Relaxed structures: Hf2ZrTiO8

One point defect at a time was put into Hf2ZrTiO8: Zr interstitial; Hf interstitial; F interstitial. The perfect cell has 24 atoms. Its lattice was held, and the atoms relaxed.

Hf2ZrTiO8 (P-42m), relaxed in r2SCAN:
{"group": "P-42m", "cell": {"a": 5.055, "c": 5.064}, "sites": [["Hf", "2f", 0, 0.5, 0.5], ["O", "4n", 0.2116, 0.2116, 0.2128], ["O", "4n", 0.2924, 0.2924, 0.7056], ["Ti", "1a", 0, 0, 0], ["Zr", "1d", 0.5, 0.5, 0]]}

Hf2ZrTiO8 (P-42m), relaxed in r2SCAN+D3(BJ):
{"group": "P-42m", "cell": {"a": 5.042, "c": 5.048}, "sites": [["Hf", "2f", 0, 0.5, 0.5], ["O", "4n", 0.2117, 0.2117, 0.2135], ["O", "4n", 0.292, 0.292, 0.7064], ["Ti", "1a", 0, 0, 0], ["Zr", "1d", 0.5, 0.5, 0]]}

A neutral Zr interstitial in Hf2ZrTiO8 (P-42m), 24-atom cell, relaxed in r2SCAN:
25
Lattice="-5.0551 0 -5.0551 5.0551 0 -5.0551 5.0551 -5.0635 0" pbc="T T T"
O 3.891 -3.903 -9.056
O 1.164 -1.16 -9.056
Ti 0 0 -7.594
O 3.706 -3.684 -6.609
O 1.349 -1.38 -6.609
O 1.215 -3.849 -6.293
O 3.84 -1.215 -6.293
O 6.209 -3.926 -6.244
O -1.154 -1.138 -6.244
Hf 2.528 -2.532 -5.16
Ti 0 0 -5.104
O 3.883 -3.885 -4.073
O 1.172 -1.178 -4.073
O 6.435 -3.666 -3.777
O -1.38 -1.398 -3.777
O 1.345 -3.692 -3.71
O 3.71 -1.372 -3.71
Zr 7.493 -5.055 -2.643
Hf 5.069 -2.642 -2.649
Hf -0.013 -2.421 -2.649
Zr -2.438 -0.009 -2.643
O 3.696 -3.675 -1.48
O 1.359 -1.388 -1.48
Zr 0 0 -0.186
Hf 2.528 -2.532 -0.101

A neutral Zr interstitial in Hf2ZrTiO8 (P-42m), 24-atom cell, relaxed in PBEsol:
25
Lattice="-5.0373 0 -5.0373 5.0373 0 -5.0373 5.0373 -5.043 0" pbc="T T T"
O 3.871 -3.879 -9.001
O 1.167 -1.164 -9.001
Ti 0 0 -7.582
O 3.711 -3.693 -6.566
O 1.326 -1.35 -6.566
O 1.219 -3.822 -6.282
O 3.819 -1.221 -6.282
O 6.184 -3.908 -6.247
O -1.147 -1.134 -6.247
Hf 2.519 -2.521 -5.14
Ti 0 0 -5.088
O 3.862 -3.861 -4.045
O 1.175 -1.181 -4.045
O 6.397 -3.67 -3.788
O -1.36 -1.373 -3.788
O 1.325 -3.697 -3.71
O 3.712 -1.346 -3.71
Zr 7.463 -5.034 -2.633
Hf 5.05 -2.636 -2.639
Hf -0.013 -2.407 -2.639
Zr -2.425 -0.009 -2.633
O 3.688 -3.67 -1.456
O 1.35 -1.373 -1.456
Zr 0 0 -0.182
Hf 2.519 -2.521 -0.097

A neutral Zr interstitial in Hf2ZrTiO8 (P-42m), 24-atom cell, relaxed in r2SCAN+D3(BJ):
25
Lattice="-5.0422 0 -5.0422 5.0422 0 -5.0422 5.0422 -5.0483 0" pbc="T T T"
O 3.878 -3.886 -9.029
O 1.164 -1.162 -9.029
Ti 0 0 -7.576
O 3.699 -3.678 -6.585
O 1.343 -1.37 -6.585
O 1.212 -3.834 -6.28
O 3.83 -1.214 -6.28
O 6.193 -3.909 -6.233
O -1.151 -1.14 -6.233
Hf 2.521 -2.524 -5.146
Ti 0 0 -5.092
O 3.872 -3.87 -4.059
O 1.17 -1.178 -4.059
O 6.414 -3.662 -3.773
O -1.372 -1.387 -3.773
O 1.339 -3.685 -3.705
O 3.703 -1.363 -3.705
Zr 7.473 -5.04 -2.636
Hf 5.055 -2.635 -2.642
Hf -0.013 -2.414 -2.642
Zr -2.431 -0.008 -2.636
O 3.688 -3.669 -1.472
O 1.354 -1.38 -1.472
Zr 0 0 -0.184
Hf 2.521 -2.524 -0.1

A neutral Hf interstitial in Hf2ZrTiO8 (P-42m), 24-atom cell, relaxed in r2SCAN:
25
Lattice="-5.0551 0 -5.0551 5.0551 0 -5.0551 5.0551 -5.0635 0" pbc="T T T"
O 3.983 -3.923 -9.06
O 1.014 -1.142 -9.083
Zr 2.528 0 -7.541
O 3.526 -3.611 -6.603
O 1.426 -1.421 -6.554
O 1.011 -3.944 -6.299
O 6.105 -3.904 -6.294
O 4.005 -1.16 -6.294
O -1.011 -1.119 -6.299
Ti 10.002 -5.061 -5.154
Hf 7.577 -2.686 -5.154
Hf 2.533 -2.378 -5.154
Ti 0.108 -0.003 -5.154
Zr -2.528 0 -5.149
O 4.041 -3.922 -4.028
O 1.072 -1.14 -4.005
O 6.487 -3.653 -3.746
O 1.503 -3.611 -3.729
O -1.503 -1.452 -3.729
O 3.623 -1.41 -3.746
Hf 2.528 0 -2.776
Hf 0 -2.532 -2.626
Hf 5.055 -2.532 -2.626
O 3.629 -3.643 -1.499
O 1.529 -1.452 -1.548

A neutral Hf interstitial in Hf2ZrTiO8 (P-42m), 24-atom cell, relaxed in PBEsol:
25
Lattice="-5.0373 0 -5.0373 5.0373 0 -5.0373 5.0373 -5.043 0" pbc="T T T"
O 3.966 -3.899 -9.023
O 1.024 -1.136 -9.05
Zr 2.519 0 -7.51
O 3.519 -3.604 -6.572
O 1.406 -1.406 -6.524
O 1.019 -3.927 -6.277
O 6.089 -3.884 -6.279
O 3.985 -1.159 -6.279
O -1.019 -1.116 -6.277
Ti 9.963 -5.041 -5.135
Hf 7.551 -2.679 -5.136
Hf 2.524 -2.364 -5.136
Zr -2.519 0 -5.132
Ti 0.111 -0.002 -5.135
O 4.014 -3.907 -4.012
O 1.071 -1.144 -3.986
O 1.495 -3.607 -3.722
O 6.447 -3.647 -3.741
O -1.495 -1.436 -3.722
O 3.628 -1.395 -3.741
Hf 2.519 0 -2.769
Hf 0 -2.521 -2.618
Hf 5.037 -2.521 -2.617
O 3.632 -3.637 -1.487
O 1.518 -1.439 -1.535

A neutral Hf interstitial in Hf2ZrTiO8 (P-42m), 24-atom cell, relaxed in r2SCAN+D3(BJ):
25
Lattice="-5.0422 0 -5.0422 5.0422 0 -5.0422 5.0422 -5.0483 0" pbc="T T T"
O 1.014 -1.142 -9.059
O 3.972 -3.909 -9.036
Zr 2.521 0 -7.522
O 3.519 -3.602 -6.585
O 1.418 -1.413 -6.534
O 1.011 -3.93 -6.285
O 6.09 -3.89 -6.279
O 3.994 -1.158 -6.279
O -1.011 -1.119 -6.285
Ti 9.976 -5.046 -5.14
Hf 7.557 -2.677 -5.14
Hf 2.527 -2.371 -5.14
Zr -2.521 0 -5.136
Ti 0.109 -0.003 -5.14
O 4.028 -3.907 -4.017
O 1.07 -1.139 -3.994
O 1.496 -3.603 -3.721
O 6.466 -3.646 -3.739
O -1.496 -1.445 -3.721
O 3.618 -1.402 -3.739
Hf 2.521 0 -2.768
Hf 0 -2.524 -2.619
Hf 5.042 -2.524 -2.62
O 3.624 -3.636 -1.492
O 1.523 -1.446 -1.543

A neutral F interstitial in Hf2ZrTiO8 (P-42m), 24-atom cell, spin-polarized, relaxed in r2SCAN:
{"group": "F222", "cell": {"a": 10.11, "b": 10.11, "c": 10.127}, "sites": [["F", "4c", 0.25, 0.25, 0.25], ["Hf", "4a", 0, 0, 0], ["Hf", "4b", 0, 0, 0.5], ["Hf", "8h", 0.25, 0.25, 0.0051], ["O", "16k", 0.1018, 0.145, 0.3995], ["O", "16k", 0.104, 0.1587, 0.897], ["O", "16k", 0.1342, 0.0885, 0.1336], ["O", "16k", 0.1447, 0.0998, 0.6445], ["Ti", "8i", 0.25, 0.0042, 0.25], ["Zr", "8j", 0.0051, 0.25, 0.25]]}

A neutral F interstitial in Hf2ZrTiO8 (P-42m), 24-atom cell, spin-polarized, relaxed in PBEsol:
{"group": "F222", "cell": {"a": 10.075, "b": 10.075, "c": 10.086}, "sites": [["F", "4c", 0.25, 0.25, 0.25], ["Hf", "4a", 0, 0, 0], ["Hf", "4b", 0, 0, 0.5], ["Hf", "8h", 0.25, 0.25, 0.0051], ["O", "16k", 0.1019, 0.1448, 0.399], ["O", "16k", 0.104, 0.1579, 0.8965], ["O", "16k", 0.1343, 0.0892, 0.1335], ["O", "16k", 0.1444, 0.1004, 0.644], ["Ti", "8i", 0.25, 0.0039, 0.25], ["Zr", "8j", 0.0053, 0.25, 0.25]]}

A neutral F interstitial in Hf2ZrTiO8 (P-42m), 24-atom cell, spin-polarized, relaxed in r2SCAN+D3(BJ):
{"group": "F222", "cell": {"a": 10.084, "b": 10.084, "c": 10.097}, "sites": [["F", "4c", 0.25, 0.25, 0.25], ["Hf", "4a", 0, 0, 0], ["Hf", "4b", 0, 0, 0.5], ["Hf", "8h", 0.25, 0.25, 0.0052], ["O", "16k", 0.1019, 0.1448, 0.3992], ["O", "16k", 0.104, 0.1582, 0.8968], ["O", "16k", 0.1344, 0.0887, 0.1335], ["O", "16k", 0.1447, 0.1002, 0.6442], ["Ti", "8i", 0.25, 0.004, 0.25], ["Zr", "8j", 0.0051, 0.25, 0.25]]}
